Crystal record: BaLuIn2 (P4/mmm)

BaLuIn2 was derived from BaYIn2 (P4/mmm) by replacing Y by Lu.

Method
The geometry is from r2SCAN (our DFT code, 500 eV cutoff) under symmetry constraints. Values from the hybrid HSE06 (our DFT code), PBEsol (our DFT code) and the machine-learned potential PET-OMAD-S follow a separate relaxation.

Computing times, on virtual CPUs of a shared AMD EPYC server
Method | k-points | One run
r2SCAN (our DFT code) | 10×10×5 | 48 s on 1 CPU
r2SCAN (GPAW) | 10×10×5 | not given
PBEsol (our DFT code) | 10×10×5 | 30 s on 1 CPU
r2SCAN+SOC (our DFT code) | 10×10×5 | 7.2 min on 2 CPUs
OFR2 (VASP) | 10×10×5 | not given
HSE06 (our DFT code) | 8×8×4 | 41 s on 4 CPUs
PET-OMAD-S | n/a | under 1 s on 1 CPU
One run is the wall time to compute the 4-atom cell from scratch, at fixed geometry with those k-points, plus any analysis of its bands, orbitals and charges, which differs between methods.

A machine-learned potential finds that this structure, once disturbed, distorts and gains at least 14 meV per atom. The Fermi velocity is from interpolated bands, which at times puts it 10 to 20% too low. HSE06 tends to make a metal's bands too wide and its moments too large, so a GGA is often nearer to measurement. The density of states is a broadened average over interpolated bands, and can be 20% or more from the value at the Fermi level itself.

Structure
The crystal is tetragonal (P4/mmm). Its primitive cell in POSCAR format:
BaLuIn2
1.0
3.9029 0 0
0 3.9029 0
0 0 8.0963
Lu In Ba
1 2 1
Direct
0 0 0.5
0.5 0.5 0.3013
0.5 0.5 0.6987
0 0 0

Properties
Property | Method and value
Formation energy (eV/atom) | r2SCAN gives −0.526, HSE06 gives −0.485, PBEsol gives −0.439, PET-OMAD-S gives −0.432
Volume per atom (Å³) | r2SCAN gives 30.83, HSE06 gives 31.21, PBEsol gives 29.48, PET-OMAD-S gives 29.56
Bulk modulus (GPa) | HSE06 gives 39, PBEsol gives 43
Density of states at E_F (states/eV per atom) | r2SCAN gives 0.65, HSE06 gives 0.57, PBEsol gives 0.70
Highest phonon at Γ (cm⁻¹) | HSE06 gives 107, PBEsol gives 110, PET-OMAD-S gives 108
Mean Fermi velocity (10⁵ m/s) | r2SCAN gives 5.1, HSE06 gives 5.8, PBEsol gives 4.5

It has no band gap in r2SCAN, and the states at the Fermi level are mainly In p and Lu d. It has none in HSE06 either.

Stability
At 0 K, PBEsol finds no imaginary vibration at the zone centre, though PET-OMAD-S finds almost no stiffness against one strain.